Relaxed structures: IrN2

In IrN2, every Ir atom was replaced by Co or Rh. Each began in the structure of IrN2, and the atoms and the lattice relaxed within its symmetry.

IrN2 (P21/c), relaxed in r2SCAN (VASP):
{"group": "P2_1/c", "cell": {"a": 4.854, "b": 4.914, "c": 4.894, "beta": 107.97}, "sites": [["Ir", "4e", 0.2329, 0.5003, 0.7203], ["N", "4e", 0.1855, 0.5972, 0.2994], ["N", "4e", 0.3245, 0.0867, 0.6589]]}

CoN2 (Pnnm), spin-polarized, relaxed in r2SCAN (VASP):
{"group": "Pnnm", "cell": {"a": 3.751, "b": 4.582, "c": 2.669}, "sites": [["Co", "2b", 0, 0, 0.5], ["N", "4g", 0.1342, 0.4092, 0.5]]}

CoN2 (Pnnm), spin-polarized, relaxed in PBEsol (GPAW):
{"group": "Pnnm", "cell": {"a": 3.759, "b": 4.55, "c": 2.634}, "sites": [["Co", "2b", 0, 0, 0.5], ["N", "4g", 0.1334, 0.4081, 0.5]]}

RhN2 (Pnnm), relaxed in r2SCAN (VASP):
{"group": "Pnnm", "cell": {"a": 4.016, "b": 4.868, "c": 2.822}, "sites": [["N", "4g", 0.124, 0.4136, 0.5], ["Rh", "2b", 0, 0, 0.5]]}

RhN2 (Pnnm), relaxed in PBEsol (GPAW):
{"group": "Pnnm", "cell": {"a": 4.039, "b": 4.852, "c": 2.77}, "sites": [["N", "4g", 0.123, 0.4128, 0.5], ["Rh", "2b", 0, 0, 0.5]]}

CoN2 (P21/c), held on the lattice of IrN2, spin-polarized, relaxed in r2SCAN (VASP):
{"group": "P2_1/c", "cell": {"a": 2.866, "b": 4.914, "c": 4.854, "beta": 125.69}, "sites": [["Co", "2b", 0.5, 0, 0], ["N", "4e", 0.375, 0.0779, 0.3732]]}

CoN2 (P21/c), held on the lattice of IrN2, spin-polarized, relaxed in PBEsol (GPAW):
{"group": "P2_1/c", "cell": {"a": 2.837, "b": 4.87, "c": 4.818, "beta": 125.58}, "sites": [["Co", "2b", 0.5, 0, 0], ["N", "4e", 0.3746, 0.5839, 0.8733]]}
